Relaxed structures: SiSn

In SiSn, one Si atom in 12 (next to 1 Si and 3 Sn) was replaced by P, Co or Ga. All runs used one cell of 24 atoms, in which the atoms and the lattice relaxed.

P substituting for Si (next to 1 Si and 3 Sn) in SiSn (P3m1), 1 in 12, relaxed in PBEsol (VASP):
{"group": "P3m1", "cell": {"a": 8.44, "c": 10.397}, "sites": [["P", "1a", 0, 0, 0.7259], ["Si", "1a", 0, 0, 0.5039], ["Si", "1b", "1/3", "2/3", 0.4409], ["Si", "3d", 0.0001, 0.5001, 0.4972], ["Si", "3d", 0.3322, 0.1661, 0.4468], ["Si", "3d", 0.5022, 0.0043, 0.7221], ["Sn", "1b", "1/3", "2/3", 0.1907], ["Sn", "1c", "2/3", "1/3", 0.0838], ["Sn", "1c", "2/3", "1/3", 0.813], ["Sn", "3d", 0.1652, 0.3305, 0.0767], ["Sn", "3d", 0.1693, 0.3385, 0.8066], ["Sn", "3d", 0.3306, 0.1653, 0.1978]]}

Co substituting for Si (next to 1 Si and 3 Sn) in SiSn (P3m1), 1 in 12, relaxed in PBEsol (VASP):
{"group": "P3m1", "cell": {"a": 8.226, "c": 10.712}, "sites": [["Co", "1a", 0, 0, 0.7085], ["Si", "1a", 0, 0, 0.5067], ["Si", "1b", "1/3", "2/3", 0.4465], ["Si", "3d", 0.0055, 0.5028, 0.728], ["Si", "3d", 0.3315, 0.1658, 0.445], ["Si", "3d", 0.5005, 0.001, 0.5078], ["Sn", "1b", "1/3", "2/3", 0.2046], ["Sn", "1c", "2/3", "1/3", 0.0669], ["Sn", "1c", "2/3", "1/3", 0.8038], ["Sn", "3d", 0.1531, 0.3062, 0.8034], ["Sn", "3d", 0.1682, 0.3365, 0.0693], ["Sn", "3d", 0.3329, 0.1665, 0.2007]]}

Ga substituting for Si (next to 1 Si and 3 Sn) in SiSn (P3m1), 1 in 12, relaxed in PBEsol (VASP):
{"group": "P3m1", "cell": {"a": 8.398, "c": 10.558}, "sites": [["Ga", "1a", 0, 0, 0.7238], ["Si", "1a", 0, 0, 0.4986], ["Si", "1b", "1/3", "2/3", 0.4449], ["Si", "3d", 0.0042, 0.5021, 0.7287], ["Si", "3d", 0.3333, 0.1666, 0.4395], ["Si", "3d", 0.5001, 0.0002, 0.5051], ["Sn", "1b", "1/3", "2/3", 0.2008], ["Sn", "1c", "2/3", "1/3", 0.07], ["Sn", "1c", "2/3", "1/3", 0.8047], ["Sn", "3d", 0.165, 0.33, 0.8098], ["Sn", "3d", 0.1684, 0.3367, 0.0752], ["Sn", "3d", 0.3357, 0.1678, 0.1941]]}
